Relaxed structures: Ca5Ir3O12

In Ca5Ir3O12, one Ir atom in 6 was replaced by Mn or In. All runs used one cell of 40 atoms, in which the atoms and the lattice relaxed.

Ca5Ir3O12 (P-62m), relaxed in r2SCAN+rVV10:
{"group": "P-62m", "cell": {"a": 9.323, "c": 3.19}, "sites": [["Ca", "2c", "1/3", "2/3", 0], ["Ca", "3f", 0, 0.286, 0], ["Ir", "3g", 0, 0.6679, 0.5], ["O", "3f", 0, 0.5409, 0], ["O", "3f", 0, 0.7999, 0], ["O", "6k", 0.2027, 0.4464, 0.5]]}

Mn substituting for Ir in Ca5Ir3O12 (P-62m), 1 in 6, spin-polarized, relaxed in r2SCAN:
{"group": "Amm2", "cell": {"a": 6.371, "b": 16.15, "c": 9.403}, "sites": [["Ca", "4c", 0.25, 0, 0.2872], ["Ca", "8f", 0.2468, 0.1412, 0.856], ["Ca", "8f", 0.2469, 0.1647, 0.5037], ["Ir", "2b", 0.5, 0, 0.6669], ["Ir", "4d", 0, 0.1665, 0.1654], ["Ir", "4e", 0.5, 0.1665, 0.1653], ["Mn", "2a", 0, 0, 0.6673], ["O", "4c", 0.2427, 0, 0.7981], ["O", "4c", 0.245, 0, 0.5392], ["O", "4d", 0, 0.1033, 0.3415], ["O", "4d", 0, 0.1169, 0.6755], ["O", "4d", 0, 0.2229, 0.9827], ["O", "4e", 0.5, 0.1035, 0.3418], ["O", "4e", 0.5, 0.119, 0.6755], ["O", "4e", 0.5, 0.2226, 0.9833], ["O", "8f", 0.2501, 0.0993, 0.0999], ["O", "8f", 0.2503, 0.2317, 0.2291]]}

Mn substituting for Ir in Ca5Ir3O12 (P-62m), 1 in 6, spin-polarized, relaxed in PBEsol:
{"group": "Amm2", "cell": {"a": 6.342, "b": 16.024, "c": 9.357}, "sites": [["Ca", "4c", 0.2497, 0, 0.2886], ["Ca", "8f", 0.2525, 0.1646, 0.5032], ["Ca", "8f", 0.2528, 0.1415, 0.8561], ["Ir", "2a", 0, 0, 0.6678], ["Ir", "4d", 0, 0.1663, 0.1649], ["Ir", "4e", 0.5, 0.1663, 0.1651], ["Mn", "2b", 0.5, 0, 0.6677], ["O", "4c", 0.2556, 0, 0.5409], ["O", "4c", 0.2578, 0, 0.7982], ["O", "4d", 0, 0.1026, 0.3438], ["O", "4d", 0, 0.1204, 0.6762], ["O", "4d", 0, 0.2232, 0.9804], ["O", "4e", 0.5, 0.1024, 0.3431], ["O", "4e", 0.5, 0.1177, 0.6761], ["O", "4e", 0.5, 0.2234, 0.9802], ["O", "8f", 0.25, 0.231, 0.2278], ["O", "8f", 0.25, 0.0995, 0.1003]]}

Mn substituting for Ir in Ca5Ir3O12 (P-62m), 1 in 6, spin-polarized, relaxed in r2SCAN+rVV10:
{"group": "Amm2", "cell": {"a": 6.355, "b": 16.082, "c": 9.361}, "sites": [["Ca", "4c", 0.2499, 0, 0.2869], ["Ca", "8f", 0.2468, 0.1411, 0.8562], ["Ca", "8f", 0.247, 0.1647, 0.5035], ["Ir", "2b", 0.5, 0, 0.6671], ["Ir", "4d", 0, 0.1664, 0.1653], ["Ir", "4e", 0.5, 0.1664, 0.1653], ["Mn", "2a", 0, 0, 0.6673], ["O", "4c", 0.2425, 0, 0.7989], ["O", "4c", 0.2449, 0, 0.5389], ["O", "4d", 0, 0.103, 0.3421], ["O", "4d", 0, 0.1172, 0.6755], ["O", "4d", 0, 0.2232, 0.982], ["O", "4e", 0.5, 0.1033, 0.3424], ["O", "4e", 0.5, 0.1194, 0.6756], ["O", "4e", 0.5, 0.2228, 0.9827], ["O", "8f", 0.2502, 0.0988, 0.0994], ["O", "8f", 0.2503, 0.2318, 0.2294]]}

Mn substituting for Ir in Ca5Ir3O12 (P-62m), 1 in 6, spin-polarized, relaxed in HSE06 (doubtful):
{"group": "Amm2", "cell": {"a": 6.346, "b": 16.187, "c": 9.421}, "sites": [["Ca", "4c", 0.2524, 0, 0.287], ["Ca", "8f", 0.2479, 0.1412, 0.8558], ["Ca", "8f", 0.2488, 0.1647, 0.5039], ["Ir", "2b", 0.5, 0, 0.6661], ["Ir", "4d", 0, 0.1669, 0.1659], ["Ir", "4e", 0.5, 0.1664, 0.1654], ["Mn", "2a", 0, 0, 0.6671], ["O", "4c", 0.2446, 0, 0.7967], ["O", "4c", 0.2455, 0, 0.5393], ["O", "4d", 0, 0.1043, 0.3377], ["O", "4d", 0, 0.1161, 0.6752], ["O", "4d", 0, 0.2215, 0.9865], ["O", "4e", 0.5, 0.104, 0.3418], ["O", "4e", 0.5, 0.1175, 0.6754], ["O", "4e", 0.5, 0.2226, 0.9841], ["O", "8f", 0.248, 0.0999, 0.1005], ["O", "8f", 0.2481, 0.2316, 0.2291]]}

In substituting for Ir in Ca5Ir3O12 (P-62m), 1 in 6, relaxed in r2SCAN:
{"group": "Amm2", "cell": {"a": 6.435, "b": 16.286, "c": 9.398}, "sites": [["Ca", "4c", 0.248, 0, 0.2843], ["Ca", "8f", 0.2499, 0.1429, 0.857], ["Ca", "8f", 0.251, 0.166, 0.4999], ["In", "2b", 0.5, 0, 0.6615], ["Ir", "2a", 0, 0, 0.67], ["Ir", "4d", 0, 0.1673, 0.1657], ["Ir", "4e", 0.5, 0.1669, 0.1672], ["O", "4c", 0.2217, 0, 0.5299], ["O", "4c", 0.2222, 0, 0.8111], ["O", "4d", 0, 0.1033, 0.34], ["O", "4d", 0, 0.12, 0.675], ["O", "4d", 0, 0.2238, 0.981], ["O", "4e", 0.5, 0.101, 0.3438], ["O", "4e", 0.5, 0.1261, 0.6776], ["O", "4e", 0.5, 0.2228, 0.9823], ["O", "8f", 0.249, 0.2294, 0.23], ["O", "8f", 0.2506, 0.102, 0.1013]]}

In substituting for Ir in Ca5Ir3O12 (P-62m), 1 in 6, relaxed in PBEsol:
{"group": "Amm2", "cell": {"a": 6.422, "b": 16.189, "c": 9.347}, "sites": [["Ca", "4c", 0.248, 0, 0.2845], ["Ca", "8f", 0.2499, 0.1431, 0.8569], ["Ca", "8f", 0.2509, 0.1661, 0.5], ["In", "2b", 0.5, 0, 0.6615], ["Ir", "2a", 0, 0, 0.6705], ["Ir", "4d", 0, 0.167, 0.1653], ["Ir", "4e", 0.5, 0.1666, 0.1669], ["O", "4c", 0.221, 0, 0.5294], ["O", "4c", 0.2219, 0, 0.8124], ["O", "4d", 0, 0.1029, 0.3409], ["O", "4d", 0, 0.1206, 0.6754], ["O", "4d", 0, 0.2241, 0.98], ["O", "4e", 0.5, 0.1007, 0.3447], ["O", "4e", 0.5, 0.1271, 0.6778], ["O", "4e", 0.5, 0.223, 0.9815], ["O", "8f", 0.2492, 0.2292, 0.2296], ["O", "8f", 0.2506, 0.1018, 0.1011]]}

In substituting for Ir in Ca5Ir3O12 (P-62m), 1 in 6, relaxed in r2SCAN+rVV10:
{"group": "Amm2", "cell": {"a": 6.42, "b": 16.211, "c": 9.354}, "sites": [["Ca", "4c", 0.248, 0, 0.2837], ["Ca", "8f", 0.2499, 0.1428, 0.8572], ["Ca", "8f", 0.2509, 0.166, 0.4999], ["In", "2b", 0.5, 0, 0.6614], ["Ir", "2a", 0, 0, 0.6702], ["Ir", "4d", 0, 0.1673, 0.1656], ["Ir", "4e", 0.5, 0.1669, 0.1672], ["O", "4c", 0.2218, 0, 0.5296], ["O", "4c", 0.2225, 0, 0.8122], ["O", "4d", 0, 0.103, 0.3406], ["O", "4d", 0, 0.1204, 0.675], ["O", "4d", 0, 0.224, 0.9803], ["O", "4e", 0.5, 0.1008, 0.3445], ["O", "4e", 0.5, 0.1265, 0.6775], ["O", "4e", 0.5, 0.223, 0.9817], ["O", "8f", 0.249, 0.2296, 0.2302], ["O", "8f", 0.2507, 0.1016, 0.1009]]}

In substituting for Ir in Ca5Ir3O12 (P-62m), 1 in 6, relaxed in HSE06:
{"group": "Amm2", "cell": {"a": 6.398, "b": 16.311, "c": 9.447}, "sites": [["Ca", "4c", 0.25, 0, 0.2874], ["Ca", "8f", 0.2467, 0.1648, 0.502], ["Ca", "8f", 0.2488, 0.1414, 0.8559], ["In", "2a", 0, 0, 0.663], ["Ir", "2b", 0.5, 0, 0.6688], ["Ir", "4d", 0, 0.1675, 0.1669], ["Ir", "4e", 0.5, 0.1681, 0.1659], ["O", "4c", 0.273, 0, 0.53], ["O", "4c", 0.2741, 0, 0.8093], ["O", "4d", 0, 0.1031, 0.3417], ["O", "4d", 0, 0.1279, 0.6779], ["O", "4d", 0, 0.2224, 0.9847], ["O", "4e", 0.5, 0.1033, 0.3351], ["O", "4e", 0.5, 0.1186, 0.673], ["O", "4e", 0.5, 0.2214, 0.9828], ["O", "8f", 0.248, 0.1033, 0.1032], ["O", "8f", 0.2512, 0.2293, 0.2287]]}
